Relaxed structures: Ir5Pt3Ni2

The Ir and Pt atoms of Ir5Pt3Ni2 were arranged in different patterns on the sites that they share. All patterns used one cell of 10 atoms with 8 of these sites, and the atoms and the lattice relaxed.

Ir5Pt3Ni2 (Cm), Cm order with 52% unlike pairs, spin-polarized, relaxed in r2SCAN:
{"group": "Cm", "cell": {"a": 21.891, "b": 2.718, "c": 4.71, "beta": 93.97}, "sites": [["Ir", "2a", 0.0936, 0.5, 0.1942], ["Ir", "2a", 0.201, 0.5, 0.9034], ["Ir", "2a", 0.3, 0, 0.0972], ["Ir", "2a", 0.3032, 0.5, 0.6034], ["Ir", "2a", 0.4034, 0, 0.8017], ["Ni", "2a", 0.0001, 0, 0.9978], ["Ni", "2a", 0.4998, 0, 0.5033], ["Pt", "2a", 0.0939, 0, 0.6972], ["Pt", "2a", 0.1988, 0, 0.4003], ["Pt", "2a", 0.4063, 0.5, 0.3016]]}

Ir5Pt3Ni2 (Cm), Cm order with 52% unlike pairs, spin-polarized, relaxed in PBEsol:
{"group": "Cm", "cell": {"a": 21.671, "b": 2.707, "c": 4.688, "beta": 94.01}, "sites": [["Ir", "2a", 0.0932, 0.5, 0.1954], ["Ir", "2a", 0.2005, 0.5, 0.9024], ["Ir", "2a", 0.3006, 0, 0.0964], ["Ir", "2a", 0.3031, 0.5, 0.603], ["Ir", "2a", 0.4043, 0, 0.8012], ["Ni", "2a", 0.4998, 0, 0.5044], ["Ni", "2a", 0.4998, 0.5, 0.9985], ["Pt", "2a", 0.0944, 0, 0.6989], ["Pt", "2a", 0.1986, 0, 0.3991], ["Pt", "2a", 0.4058, 0.5, 0.3007]]}

Ir5Pt3Ni2 (Cm), Cm order with 55% unlike pairs, relaxed in r2SCAN:
{"group": "Cm", "cell": {"a": 21.774, "b": 2.717, "c": 4.706, "beta": 94.15}, "sites": [["Ir", "2a", 0.0932, 0.5, 0.197], ["Ir", "2a", 0.1985, 0.5, 0.9024], ["Ir", "2a", 0.3042, 0.5, 0.6053], ["Ir", "2a", 0.4064, 0, 0.8003], ["Ir", "2a", 0.4077, 0.5, 0.3035], ["Ni", "2a", 0.4981, 0, 0.4963], ["Ni", "2a", 0.4997, 0.5, 0.0067], ["Pt", "2a", 0.0923, 0, 0.6983], ["Pt", "2a", 0.1986, 0, 0.4027], ["Pt", "2a", 0.3034, 0, 0.1022]]}

Ir5Pt3Ni2 (Cm), Cm order with 55% unlike pairs, relaxed in PBEsol:
{"group": "Cm", "cell": {"a": 21.699, "b": 2.705, "c": 4.685, "beta": 94.15}, "sites": [["Ir", "2a", 0.0929, 0, 0.6966], ["Ir", "2a", 0.094, 0.5, 0.1996], ["Ir", "2a", 0.196, 0, 0.3949], ["Ir", "2a", 0.3014, 0, 0.0975], ["Ir", "2a", 0.4063, 0, 0.8027], ["Ni", "2a", 0.0003, 0, 0.9928], ["Ni", "2a", 0.0017, 0.5, 0.5047], ["Pt", "2a", 0.1969, 0.5, 0.8982], ["Pt", "2a", 0.3013, 0.5, 0.5971], ["Pt", "2a", 0.4071, 0.5, 0.3013]]}

Ir5Pt3Ni2 (Cm), Cm order with 50% unlike pairs, relaxed in r2SCAN:
{"group": "Cm", "cell": {"a": 21.761, "b": 2.718, "c": 4.706, "beta": 93.99}, "sites": [["Ir", "2a", 0.0915, 0.5, 0.1924], ["Ir", "2a", 0.094, 0, 0.6995], ["Ir", "2a", 0.1973, 0.5, 0.902], ["Ir", "2a", 0.3, 0, 0.0913], ["Ir", "2a", 0.4068, 0, 0.8041], ["Ni", "2a", 0.0003, 0, 0.9911], ["Ni", "2a", 0.0018, 0.5, 0.5091], ["Pt", "2a", 0.1957, 0, 0.3979], ["Pt", "2a", 0.3025, 0.5, 0.5966], ["Pt", "2a", 0.4079, 0.5, 0.3013]]}

Ir5Pt3Ni2 (Cm), Cm order with 50% unlike pairs, relaxed in PBEsol:
{"group": "Cm", "cell": {"a": 21.687, "b": 2.705, "c": 4.684, "beta": 93.99}, "sites": [["Ir", "2a", 0.092, 0.5, 0.1929], ["Ir", "2a", 0.0946, 0, 0.699], ["Ir", "2a", 0.1973, 0.5, 0.9013], ["Ir", "2a", 0.3001, 0, 0.0921], ["Ir", "2a", 0.4062, 0, 0.8037], ["Ni", "2a", 0.0003, 0, 0.9907], ["Ni", "2a", 0.0016, 0.5, 0.51], ["Pt", "2a", 0.196, 0, 0.3974], ["Pt", "2a", 0.3023, 0.5, 0.5971], ["Pt", "2a", 0.4073, 0.5, 0.301]]}

Ir5Pt3Ni2 (Cm), Cm order with 48% unlike pairs, relaxed in r2SCAN:
{"group": "Cm", "cell": {"a": 21.726, "b": 2.719, "c": 4.71, "beta": 93.91}, "sites": [["Ir", "2a", 0.0953, 0, 0.7008], ["Ir", "2a", 0.1994, 0.5, 0.8946], ["Ir", "2a", 0.3006, 0, 0.0959], ["Ir", "2a", 0.3032, 0.5, 0.603], ["Ir", "2a", 0.4038, 0, 0.7992], ["Ni", "2a", 0.0009, 0.5, 0.5185], ["Ni", "2a", 0.4978, 0.5, 0.9796], ["Pt", "2a", 0.0906, 0.5, 0.1954], ["Pt", "2a", 0.1989, 0, 0.3977], ["Pt", "2a", 0.4073, 0.5, 0.3005]]}

Ir5Pt3Ni2 (Cm), Cm order with 48% unlike pairs, relaxed in PBEsol:
{"group": "Cm", "cell": {"a": 21.661, "b": 2.707, "c": 4.688, "beta": 93.92}, "sites": [["Ir", "2a", 0.0956, 0, 0.7007], ["Ir", "2a", 0.1993, 0.5, 0.8951], ["Ir", "2a", 0.3006, 0, 0.096], ["Ir", "2a", 0.303, 0.5, 0.6028], ["Ir", "2a", 0.4036, 0, 0.799], ["Ni", "2a", 0.0008, 0.5, 0.518], ["Ni", "2a", 0.498, 0.5, 0.9798], ["Pt", "2a", 0.0913, 0.5, 0.1958], ["Pt", "2a", 0.199, 0, 0.398], ["Pt", "2a", 0.4067, 0.5, 0.3001]]}
